Relaxed structures: RuAl2

In RuAl2, one Ru atom in 9 was replaced by As, Zr or Hf. All runs used one cell of 27 atoms, in which the atoms and the lattice relaxed.

As substituting for Ru in RuAl2 (I4/mmm), 1 in 9, relaxed in r2SCAN:
27
Lattice="-4.7023 -4.6581 -4.303 -4.7 4.7 4.2535 -4.7441 4.7441 -4.3525" pbc="T T T"
Al -6.271 0.118 -5.733
Ru -7.881 1.684 -4.505
Ru -11.146 4.772 -4.367
Ru -4.745 -1.429 -4.316
Ru -4.734 1.739 -4.317
As -4.39 4.387 -3.874
Al -6.392 0.128 -3.052
Al -9.479 3.139 -3.053
Al -6.549 3.086 -2.912
Al -4.773 -1.427 -1.463
Al -7.98 4.811 -1.512
Al -4.78 1.564 -1.43
Al -4.649 4.645 -1.401
Al -1.511 -1.375 -1.282
Al -8.031 1.549 -1.332
Al -1.365 1.361 -1.206
Ru -6.3 6.297 -0.262
Ru -6.346 3.175 -0.202
Ru -3.116 3.112 -0.093
Ru -3.233 0.039 -0.013
Al -4.741 4.737 1.153
Al -7.801 4.773 1.25
Al -1.574 1.57 1.336
Al -4.79 1.686 1.251
Al -7.748 1.843 1.391
Al -7.546 7.543 1.5
Al -3.102 3.098 2.79

As substituting for Ru in RuAl2 (I4/mmm), 1 in 9, relaxed in PBEsol:
27
Lattice="-4.7024 -4.6606 -4.294 -4.6981 4.6981 4.2472 -4.7399 4.7399 -4.3408" pbc="T T T"
Al -6.271 0.111 -5.716
Ru -7.881 1.679 -4.49
Ru -11.141 4.765 -4.354
Ru -4.742 -1.433 -4.301
Ru -4.731 1.737 -4.307
As -4.394 4.39 -3.881
Al -6.386 0.125 -3.044
Al -9.479 3.136 -3.049
Al -6.538 3.084 -2.904
Al -4.768 -1.428 -1.457
Al -7.976 4.802 -1.504
Al -4.775 1.565 -1.422
Al -4.645 4.641 -1.394
Al -1.522 -1.382 -1.282
Al -8.022 1.555 -1.329
Al -1.366 1.362 -1.2
Ru -6.295 6.291 -0.261
Ru -6.344 3.175 -0.196
Ru -3.111 3.107 -0.086
Ru -3.232 0.036 -0.007
Al -4.79 1.68 1.25
Al -4.738 4.734 1.156
Al -7.801 4.772 1.245
Al -1.568 1.564 1.34
Al -7.749 1.831 1.39
Al -7.546 7.542 1.498
Al -3.096 3.092 2.784

Zr substituting for Ru in RuAl2 (I4/mmm), 1 in 9, spin-polarized, relaxed in r2SCAN:
{"group": "I4/mmm", "cell": {"a": 9.493, "c": 8.54}, "sites": [["Al", "4e", 0, 0, 0.3429], ["Al", "16m", 0.1733, 0.1733, 0.1612], ["Al", "16n", 0, 0.334, 0.3425], ["Ru", "8h", 0.1665, 0.1665, 0.5], ["Ru", "8i", 0, 0.335, 0], ["Zr", "2a", 0, 0, 0]]}

Zr substituting for Ru in RuAl2 (I4/mmm), 1 in 9, spin-polarized, relaxed in PBEsol (doubtful):
{"group": "I4/mmm", "cell": {"a": 9.469, "c": 8.536}, "sites": [["Al", "4e", 0, 0, 0.3421], ["Al", "16m", 0.1727, 0.1727, 0.1619], ["Al", "16n", 0, 0.3343, 0.3431], ["Ru", "8h", 0.1671, 0.1671, 0.5], ["Ru", "8i", 0, 0.3352, 0], ["Zr", "2a", 0, 0, 0]]}

Hf substituting for Ru in RuAl2 (I4/mmm), 1 in 9, spin-polarized, relaxed in r2SCAN:
{"group": "I4/mmm", "cell": {"a": 9.486, "c": 8.526}, "sites": [["Al", "4e", 0, 0, 0.3421], ["Al", "16m", 0.1728, 0.1728, 0.1615], ["Al", "16n", 0, 0.3342, 0.3426], ["Hf", "2a", 0, 0, 0], ["Ru", "8h", 0.1666, 0.1666, 0.5], ["Ru", "8i", 0, 0.3341, 0]]}

Hf substituting for Ru in RuAl2 (I4/mmm), 1 in 9, spin-polarized, relaxed in PBEsol (doubtful):
{"group": "I4/mmm", "cell": {"a": 9.448, "c": 8.55}, "sites": [["Al", "4e", 0, 0, 0.3417], ["Al", "16m", 0.1718, 0.1718, 0.1636], ["Al", "16n", 0, 0.3348, 0.3436], ["Hf", "2a", 0, 0, 0], ["Ru", "8h", 0.1678, 0.1678, 0.5], ["Ru", "8i", 0, 0.3331, 0]]}
